Computed properties of MgMnZn2N (P4/mmm)

This crystal was built from MgCoNi2N (P4/mmm) by replacing Co by Mn, then replacing Ni by Zn.

How was it computed?
PBEsol: plane-wave DFT (VASP), gave the structure
LDA+SOC: plane-wave DFT (VASP), at the PBEsol geometry

Computing times, on virtual CPUs of a shared Intel Xeon server
Method | k-points | One run
PBEsol (VASP) | 9×9×9 | not given
LDA+SOC (VASP) | 9×9×9 | not given
OFR2 (VASP) | 9×9×9 | not given
LAK (VASP) | 9×9×9 | not given
PBEsol+DMFT (w2dynamics) | 14×12×12 | 5.5 min on 8 CPUs
One run is the wall time to compute the 5-atom cell from scratch, at fixed geometry with those k-points, plus any analysis of its bands, orbitals and charges, which differs between methods. DMFT's k-points and times are for primitive cells, which can have fewer atoms, and one run covers its bands and all the iterations of its loop.

A machine-learned potential finds that this structure, once disturbed, distorts and gains at least 241 meV per atom. The formation energy's elemental references include antiferromagnetic fcc Mn. The anisotropy is the energy with the spins across an axis, as a mean over such directions, less that with them along it. Here that axis is the crystal's main axis of symmetry. It is the spin-orbit part alone, with no dipolar or shape energy, for a perfectly ordered crystal at 0 K, from the magnetic force theorem on a finer k-mesh than the one listed (in the first method, 15×15×17). In tests on 17 metals, PBEsol gave the measured sign for 16, but came within a factor of two for only 10. Bulk MgMnZn2N was computed with parallel spins. At its relaxed geometry under PBEsol, the lower of two antiparallel starts ends about 155 meV per magnetic atom lower, so the moment, gap and stability given are not the ground state's.

Where are the atoms?
The crystal is tetragonal (P4/mmm). Its primitive cell in fractional coordinates:
a, b, c = 4.242, 4.242, 3.805 Å; α, β, γ = 90°, 90°, 90°
N 0.5 0.5 0.5
Mg 0 0 0
Mn 0.5 0.5 0
Zn 0 0.5 0.5
Zn 0.5 0 0.5

What does the calculation predict?
Property | Method and value
Formation energy (eV/atom) | PBEsol gives 0.191
Spin moment per atom (μB) | PBEsol gives 0.53, LDA+SOC gives 0.43
Volume per atom (Å³) | PBEsol gives 13.69
Magnetocrystalline anisotropy (positive for an easy axis), in meV/atom | PBEsol gives 0.001

It has no band gap in PBEsol, and the states at the Fermi level are mainly Mn d. LAK in the program VASP disagrees on the spin moment per atom, giving 0.76 μB. The machine-learned potential MACE-MPA-0 disagrees on the formation energy, giving 0.063 eV/atom. The hybrid HSE06 in the program VASP has no result, as it failed a test of convergence. Dynamical mean-field theory (PBEsol+DMFT in w2dynamics; U = 6.8 eV and J = 0.76 eV on Mn d; a static U of 6 eV on N p) describes the paramagnet at 600 K. Such results depend on U and J, and some true Mott insulators stay metals. The paramagnet is a bad metal, in which d electrons of Mn scatter too strongly to form quasiparticles, so it has no mass enhancement. It has unscreened d moments of up to 2.8 μB.

What is known of its stability?
At 0 K, the machine-learned potential MACE-MPA-0 finds it unstable, with imaginary vibration at the zone centre (down to 54i cm⁻¹). In PBEsol it is unstable against its elements.